Relaxed structures: In6Te3Se2S

The amount of Cd in In6Te3Se2S was varied, by putting it in place of one In atom (site 5 of 6) in cells of 36 and 12 atoms. In each cell the atoms and the lattice relaxed.

In6Te3Se2S (P3m1), relaxed in PBEsol+D3(BJ) (SIESTA):
{"group": "P3m1", "cell": {"a": 4.117, "c": 24.61}, "sites": [["In", "1a", 0, 0, 0.5595], ["In", "1a", 0, 0, 0.671], ["In", "1b", "1/3", "2/3", 0.8831], ["In", "1b", "1/3", "2/3", 0.9957], ["In", "1c", "2/3", "1/3", 0.2215], ["In", "1c", "2/3", "1/3", 0.3335], ["S", "1a", 0, 0, 0.8407], ["Se", "1a", 0, 0, 0.0461], ["Se", "1b", "1/3", "2/3", 0.3838], ["Te", "1b", "1/3", "2/3", 0.1611], ["Te", "1c", "2/3", "1/3", 0.4991], ["Te", "1c", "2/3", "1/3", 0.7316]]}

Cd substituting for In (site 5 of 6) in In6Te3Se2S (P3m1), 5.56% Cd, relaxed in r2SCAN+D3(BJ) (VASP):
{"group": "P31m", "cell": {"a": 7.205, "c": 25.519}, "sites": [["Cd", "1a", 0, 0, 0.7768], ["In", "1a", 0, 0, 0.6696], ["In", "2b", "1/3", "2/3", 0.6668], ["In", "2b", "1/3", "2/3", 0.7762], ["In", "3c", 0, 0.3333, 0.0037], ["In", "3c", 0, 0.3335, 0.1134], ["In", "3c", 0, 0.6664, 0.4417], ["In", "3c", 0, 0.6665, 0.3331], ["S", "3c", 0, 0.6668, 0.1526], ["Se", "3c", 0, 0.3341, 0.6204], ["Se", "3c", 0, 0.6668, 0.9574], ["Te", "1a", 0, 0, 0.2761], ["Te", "1a", 0, 0, 0.4985], ["Te", "2b", "1/3", "2/3", 0.2759], ["Te", "2b", "1/3", "2/3", 0.4988], ["Te", "3c", 0, 0.3358, 0.8321]]}

Cd substituting for In (site 5 of 6) in In6Te3Se2S (P3m1), 5.56% Cd, relaxed in PBE+D3(BJ) (VASP):
{"group": "P31m", "cell": {"a": 7.217, "c": 25.066}, "sites": [["Cd", "1a", 0, 0, 0.7779], ["In", "1a", 0, 0, 0.6686], ["In", "2b", "1/3", "2/3", 0.6657], ["In", "2b", "1/3", "2/3", 0.7774], ["In", "3c", 0, 0.3332, 0.0027], ["In", "3c", 0, 0.3335, 0.1148], ["In", "3c", 0, 0.6665, 0.3319], ["In", "3c", 0, 0.6667, 0.4426], ["S", "3c", 0, 0.6668, 0.1554], ["Se", "3c", 0, 0.3342, 0.6174], ["Se", "3c", 0, 0.6668, 0.9545], ["Te", "1a", 0, 0, 0.273], ["Te", "1a", 0, 0, 0.5015], ["Te", "2b", "1/3", "2/3", 0.2729], ["Te", "2b", "1/3", "2/3", 0.5016], ["Te", "3c", 0, 0.3352, 0.8351]]}

Cd substituting for In (site 5 of 6) in In6Te3Se2S (P3m1), 5.56% Cd, relaxed in PBEsol+D3(BJ) (SIESTA):
{"group": "P31m", "cell": {"a": 7.123, "c": 24.496}, "sites": [["Cd", "1a", 0, 0, 0.7781], ["In", "1a", 0, 0, 0.6683], ["In", "2b", "1/3", "2/3", 0.6659], ["In", "2b", "1/3", "2/3", 0.7787], ["In", "3c", 0, 0.3332, 0.0032], ["In", "3c", 0, 0.3336, 0.1163], ["In", "3c", 0, 0.6665, 0.3299], ["In", "3c", 0, 0.6666, 0.4418], ["S", "3c", 0, 0.6669, 0.1593], ["Se", "3c", 0, 0.3341, 0.6152], ["Se", "3c", 0, 0.6668, 0.9527], ["Te", "1a", 0, 0, 0.269], ["Te", "1a", 0, 0, 0.5026], ["Te", "2b", "1/3", "2/3", 0.2688], ["Te", "2b", "1/3", "2/3", 0.5027], ["Te", "3c", 0, 0.3324, 0.838]]}

Cd substituting for In (site 5 of 6) in In6Te3Se2S (P3m1), 16.7% Cd, relaxed in r2SCAN+D3(BJ) (VASP):
12
Lattice="2.0764 -3.5964 0 -4.1528 0 0 0 0 -25.4609" pbc="T T T"
In 0 0 -25.403
In 0 0 -22.605
S 0 -2.398 -21.598
Te -2.076 -1.199 -18.437
In 0 -2.398 -16.977
In 0 -2.398 -14.208
Te -2.076 -1.199 -12.744
Se 0 0 -9.636
In -2.076 -1.199 -8.42
Cd -2.076 -1.199 -5.66
Te 0 0 -4.27
Se 0 -2.398 -1.13

Cd substituting for In (site 5 of 6) in In6Te3Se2S (P3m1), 16.7% Cd, relaxed in PBE+D3(BJ) (VASP):
12
Lattice="2.0766 -3.5968 0 -4.1532 0 0 0 0 -24.9556" pbc="T T T"
In 0 0 -24.918
In 0 0 -22.107
S 0 -2.398 -21.078
Te -2.077 -1.199 -18.169
In 0 -2.398 -16.682
In 0 -2.398 -13.905
Te -2.077 -1.199 -12.421
Se 0 0 -9.547
In -2.077 -1.199 -8.285
Cd -2.077 -1.199 -5.527
Te 0 0 -4.077
Se 0 -2.398 -1.175

Cd substituting for In (site 5 of 6) in In6Te3Se2S (P3m1), 16.7% Cd, relaxed in PBEsol+D3(BJ) (SIESTA):
12
Lattice="2.0438 -3.5399 0 -4.0876 0 0 0 0 -24.4465" pbc="T T T"
In 0 0 -24.395
In 0 0 -21.622
S 0 -2.36 -20.551
Te -2.044 -1.18 -17.889
In 0 -2.36 -16.376
In 0 -2.36 -13.634
Te -2.044 -1.18 -12.13
Se 0 0 -9.419
In -2.044 -1.18 -8.116
Cd -2.044 -1.18 -5.414
Te 0 0 -3.926
Se 0 -2.36 -1.197
